Relaxed structures: CuSn4

A uniaxial stress strained CuSn4 along [010]. Positive strain is tensile. The atoms and the rest of the lattice relaxed, so that the only stress is the imposed one.

CuSn4 (Ccce), relaxed in HISS:
{"group": "Ccce", "origin": 2, "cell": {"a": 6.321, "b": 11.906, "c": 6.307}, "sites": [["Cu", "4b", 0, 0.25, 0.75], ["Sn", "16i", 0.1777, 0.1218, 0.0716]]}

CuSn4 (Ccce), -2% uniaxial strain along [010], relaxed in PBEsol:
{"group": "Ccce", "origin": 2, "cell": {"a": 6.325, "b": 11.582, "c": 6.322}, "sites": [["Cu", "4b", 0, 0.25, 0.75], ["Sn", "16i", 0.1713, 0.1234, 0.0748]]}

CuSn4 (Ccce), -2% uniaxial strain along [010], relaxed in r2SCAN:
{"group": "Ccce", "origin": 2, "cell": {"a": 6.339, "b": 11.769, "c": 6.348}, "sites": [["Cu", "4b", 0, 0.25, 0.75], ["Sn", "16i", 0.1776, 0.1227, 0.0725]]}

CuSn4 (Ccce), -2% uniaxial strain along [010], relaxed in HISS:
{"group": "Ccce", "origin": 2, "cell": {"a": 6.345, "b": 11.667, "c": 6.342}, "sites": [["Cu", "4b", 0, 0.25, 0.75], ["Sn", "16i", 0.1733, 0.1224, 0.0747]]}

CuSn4 (Ccce), -1% uniaxial strain along [010], relaxed in PBEsol:
{"group": "Ccce", "origin": 2, "cell": {"a": 6.303, "b": 11.7, "c": 6.299}, "sites": [["Cu", "4b", 0, 0.25, 0.75], ["Sn", "16i", 0.1735, 0.123, 0.0739]]}

CuSn4 (Ccce), -1% uniaxial strain along [010], relaxed in r2SCAN:
{"group": "Ccce", "origin": 2, "cell": {"a": 6.326, "b": 11.889, "c": 6.332}, "sites": [["Cu", "4b", 0, 0.25, 0.75], ["Sn", "16i", 0.1796, 0.1225, 0.071]]}

CuSn4 (Ccce), -1% uniaxial strain along [010], relaxed in HISS:
{"group": "Ccce", "origin": 2, "cell": {"a": 6.328, "b": 11.786, "c": 6.324}, "sites": [["Cu", "4b", 0, 0.25, 0.75], ["Sn", "16i", 0.1758, 0.122, 0.0729]]}

CuSn4 (Ccce), +1% uniaxial strain along [010], relaxed in PBEsol:
{"group": "Ccce", "origin": 2, "cell": {"a": 6.28, "b": 11.937, "c": 6.268}, "sites": [["Cu", "4b", 0, 0.25, 0.75], ["Sn", "16i", 0.1769, 0.1227, 0.0718]]}

CuSn4 (Ccce), +1% uniaxial strain along [010], relaxed in r2SCAN:
{"group": "Ccce", "origin": 2, "cell": {"a": 6.31, "b": 12.129, "c": 6.305}, "sites": [["Cu", "4b", 0, 0.25, 0.75], ["Sn", "16i", 0.1843, 0.122, 0.0669]]}

CuSn4 (Ccce), +1% uniaxial strain along [010], relaxed in HISS:
{"group": "Ccce", "origin": 2, "cell": {"a": 6.31, "b": 12.025, "c": 6.3}, "sites": [["Cu", "4b", 0, 0.25, 0.75], ["Sn", "16i", 0.1793, 0.1217, 0.0704]]}

CuSn4 (Ccce), +2% uniaxial strain along [010], relaxed in PBEsol:
{"group": "Ccce", "origin": 2, "cell": {"a": 6.272, "b": 12.055, "c": 6.256}, "sites": [["Cu", "4b", 0, 0.25, 0.75], ["Sn", "16i", 0.1782, 0.1227, 0.071]]}

CuSn4 (Ccce), +2% uniaxial strain along [010], relaxed in r2SCAN:
{"group": "Ccce", "origin": 2, "cell": {"a": 6.372, "b": 12.25, "c": 6.195}, "sites": [["Cu", "4b", 0, 0.25, 0.75], ["Sn", "16i", 0.1918, 0.1208, 0.0579]]}

CuSn4 (Ccce), +2% uniaxial strain along [010], relaxed in HSE06:
{"group": "Ccce", "origin": 2, "cell": {"a": 6.329, "b": 12.184, "c": 6.304}, "sites": [["Cu", "4b", 0, 0.25, 0.75], ["Sn", "16i", 0.1796, 0.1217, 0.0699]]}

CuSn4 (Ccce), +2% uniaxial strain along [010], relaxed in HISS:
{"group": "Ccce", "origin": 2, "cell": {"a": 6.31, "b": 12.144, "c": 6.271}, "sites": [["Cu", "4b", 0, 0.25, 0.75], ["Sn", "16i", 0.1813, 0.1212, 0.0688]]}

CuSn4 (Ccce), +2% uniaxial strain along [010], other dimensions held, relaxed in PBEsol:
{"group": "Ccce", "origin": 2, "cell": {"a": 6.289, "b": 12.055, "c": 6.28}, "sites": [["Cu", "4b", 0, 0.25, 0.75], ["Sn", "16i", 0.1782, 0.1229, 0.0711]]}

CuSn4 (Ccce), +2% uniaxial strain along [010], other dimensions held, relaxed in r2SCAN:
{"group": "Ccce", "origin": 2, "cell": {"a": 6.318, "b": 12.25, "c": 6.318}, "sites": [["Cu", "4b", 0, 0.25, 0.75], ["Sn", "16i", 0.1875, 0.1218, 0.064]]}

CuSn4 (Ccce), +2% uniaxial strain along [010], other dimensions held, relaxed in HISS:
{"group": "Ccce", "origin": 2, "cell": {"a": 6.32, "b": 12.144, "c": 6.308}, "sites": [["Cu", "4b", 0, 0.25, 0.75], ["Sn", "16i", 0.1808, 0.1217, 0.0694]]}
